Magnetic moments of Cs3MnNi2F9 (P63/mmc)

The starting structure is that of CsMnF3 (P63/mmc), with the Mn on one of its sites replaced by Ni.

VASP relaxed the atoms and the lattice in PBE+U, with PBE PAW potentials (F, Mn_pv, Ni_pv, Cs_sv), a 520 eV cutoff, Gaussian smearing of 0.05 eV, U = 3.9 eV on Mn d, U = 6.2 eV on Ni d and 4×4×2 k-points along the computed cell's own vectors. r2SCAN was run once at that geometry, with no U, from the same starting spins. The spins are collinear and spin–orbit coupling is left out, so no moment has an orbital part. An atom's moment is the part within a sphere round it, so the atoms' moments needn't add up to the cell's. In a test, such moments on V to Ni lay typically 0.2 to 0.4 μB from measured ordered moments. In a test, a search of spin orders like the one below ended with antiparallel spins for three in four known antiferromagnets, and with parallel ones for seven in eight ferromagnets.

Computing times, on virtual CPUs of a shared Intel Xeon server
Method | k-points | Work | Runs | Total CPU time
PBE+U (VASP) | 4×4×2 | 1 cell of 30 atoms, relaxed | 6 | 5 h
r2SCAN (VASP) | 4×4×2 | 1 cell of 30 atoms, fixed geometry | 1 | 2.1 h
A total includes any relaxation, mostly from another method's geometry, and further runs for band edges, spin states, other properties or references, whose cells and meshes can differ.

The PBE+U formation energy is against the pure elements, each relaxed by the same method but with no U on Mn or Ni. It includes the fitted corrections of Wang et al. (2021) that the Materials Project uses: −0.462 eV for each F, −1.668 eV for each Mn and −2.541 eV for each Ni. In a test on known compounds, such values lay typically 0.05 eV per atom from measured enthalpies, and over 0.18 in one case of ten. It doesn't show whether the crystal is stable against other compounds.

The crystal is hexagonal (P63/mmc). Its 30-atom cell in extended XYZ format, in Å:
30
Lattice="6.1962 0 0 -3.0981 5.3661 0 0 0 14.9122" pbc="T T T"
F -1.512 4.45 8.664
F 0 1.831 13.704
F 1.512 4.45 13.704
F -1.512 4.45 13.704
F 4.61 0.916 6.248
F 1.586 0.916 1.208
F -1.308 2.822 11.184
F 3.098 0.278 3.728
F 1.79 2.544 3.728
F 1.308 2.822 11.184
F 0 5.088 11.184
F 4.406 2.544 3.728
F 1.512 4.45 8.664
F 3.098 3.535 1.208
F 4.61 0.916 1.208
F 1.586 0.916 6.248
F 0 1.831 8.664
F 3.098 3.535 6.248
Mn 0 0 7.456
Mn 0 0 0
Ni 3.098 1.789 2.32
Ni 0 3.577 9.776
Ni 0 3.577 12.593
Ni 3.098 1.789 5.136
Cs 0 0 11.184
Cs 0 0 3.728
Cs 3.098 1.789 8.894
Cs 0 3.577 1.438
Cs 0 3.577 6.018
Cs 3.098 1.789 13.474

Spin moments in μB, in the same order of atoms:
PBE+U: 0.00 0.00 0.00 0.00 0.00 0.00 0.00 0.00 0.00 0.00 0.00 0.00 0.00 0.00 0.00 0.00 0.00 0.00 4.67 −4.67 1.83 −1.83 1.83 −1.83 0.00 0.00 0.00 0.00 0.00 0.00
r2SCAN: −0.01 0.01 0.01 0.01 −0.01 0.01 0.00 0.00 0.00 0.00 0.00 0.00 −0.01 0.01 0.01 −0.01 −0.01 −0.01 4.59 −4.59 1.74 −1.74 1.74 −1.74 0.00 0.00 0.00 0.00 0.00 0.00

Property | Method and value
Net spin moment of the 30-atom cell | PBE+U gives 0.00 μB, r2SCAN gives 0.00 μB
Formation energy | PBE+U gives −2.757 eV/atom
Volume | PBE+U gives 16.53 Å³ per atom

In PBE+U the state given has antiparallel spins that cancel, and a gap at the computed k-points. Its spins started with sizes of 5 μB on Mn and 3 μB on Ni. The crystal was first relaxed from a start with parallel spins, and two other patterns of signs were then tried at that geometry. The lower lay 16 meV per atom of Mn or Ni below the first state, so it was relaxed in its turn and is the one given. The first had parallel spins, with a net moment of 18.00 μB for this cell. An order that wasn't tried may lie lower. The relaxation kept the symmetry of the atoms and their starting spins. Any distortions of under 0.02 Å were then averaged out.